Cubic Sc4Al3Cu from first principles

This crystal was built from ScPt (Pm-3m) by replacing Pt by Cu, then replacing 75% of the Cu by Al in an ordered pattern.

The geometry is from PBE (420 eV cutoff) under symmetry constraints. Values from the machine-learned potential MACE-MPA-0 and r2SCAN follow a separate relaxation.

Computing times, on virtual CPUs of a shared Intel Xeon (Granite Rapids) server
Method | k-points | One run
PBE | 8×8×8 | 24 s on 1 CPU
r2SCAN | 8×8×8 | 17 s on 1 CPU
MACE-MPA-0 | n/a | under 1 s on 1 CPU
One run is the wall time to compute the 8-atom cell from scratch, at fixed geometry with those k-points, plus any analysis of its bands, orbitals and charges, which differs between methods.

The density of states is a broadened average over interpolated bands, and can be 20% or more from the value at the Fermi level itself.

data_Sc4Al3Cu
_symmetry_space_group_name_H-M 'Im-3m'
_symmetry_Int_Tables_number 229
_cell_length_a 6.73
_cell_length_b 6.73
_cell_length_c 6.73
_cell_angle_alpha 90
_cell_angle_beta 90
_cell_angle_gamma 90
loop_
_atom_site_label
_atom_site_fract_x
_atom_site_fract_y
_atom_site_fract_z
Sc1 0.25 0.25 0.25
Al1 0 0 0.5
Cu1 0 0 0

Property | PBE | MACE-MPA-0 | r2SCAN
Formation energy (eV/atom) | −0.397 | −0.398 | −0.427
Volume per atom (Å³) | 19.05 | 18.92 | 18.87
Bulk modulus (GPa) | 79 | 81 | 84
Density of states within 0.4 eV of E_F (states/eV per atom) | 0.68 | n/a | 0.60
Shear modulus (GPa) | 41 | 52 | 47

It has no band gap in PBE, and the states at the Fermi level are mainly Sc d.

At 0 K, PBE finds it unstable, with imaginary vibration at the zone centre (down to 36i cm⁻¹).